Crystal record: Ta3Nb3Fe7 (R3m)

Ta3Nb3Fe7 was derived from Ta6Fe7 (R-3m) by replacing 50% of the Ta by Nb in an ordered pattern.

The geometry is from PBEsol (420 eV cutoff) under symmetry constraints. Values from the machine-learned potential SevenNet-l3i5 and r2SCAN follow a separate relaxation.

Computing times, on virtual CPUs of a shared Intel Xeon (Granite Rapids) server
Method | k-points | One run
PBEsol | 8×8×8 | 1.9 min on 12 CPUs
r2SCAN | 8×8×8 | 2.6 min on 8 CPUs
SevenNet-l3i5 | n/a | under 1 s on 1 CPU
One run is the wall time to compute the 13-atom cell from scratch, at fixed geometry with those k-points, plus any analysis of its bands, orbitals and charges, which differs between methods.

The density of states is a broadened average over interpolated bands, and can be 20% or more from the value at the Fermi level itself. The spins were started parallel, and another order may lie lower.

Property | PBEsol | SevenNet-l3i5 | r2SCAN
Formation energy (eV/atom) | −0.206 | −0.210 | n/a
Spin moment per atom (μB) | 0.58 | n/a | 1.08
Volume per atom (Å³) | 13.50 | 14.12 | n/a
Bulk modulus (GPa) | n/a | 197 | n/a
Density of states within 0.4 eV of E_F (states/eV per atom) | 1.14 | n/a | 0.88

It has no band gap in PBEsol.

At 0 K, SevenNet-l3i5 finds no imaginary vibration in a supercell of 52 atoms.

The crystal is trigonal (R3m). Its primitive cell in POSCAR format:
Ta3Nb3Fe7
1.0
2.4004 4.1577 0
-2.4004 4.1577 0
0 -2.7718 8.795
Fe Ta Nb
7 3 3
Direct
0 0 0
0.4088 0.9073 0.2235
0.9073 0.9073 0.2235
0.9073 0.4088 0.2235
0.5922 0.0923 0.7767
0.0923 0.0923 0.7767
0.0923 0.5922 0.7767
0.8339 0.8339 0.5018
0.6523 0.6523 0.9569
0.4505 0.4505 0.3515
0.1655 0.1655 0.4966
0.3478 0.3478 0.0435
0.5498 0.5498 0.6493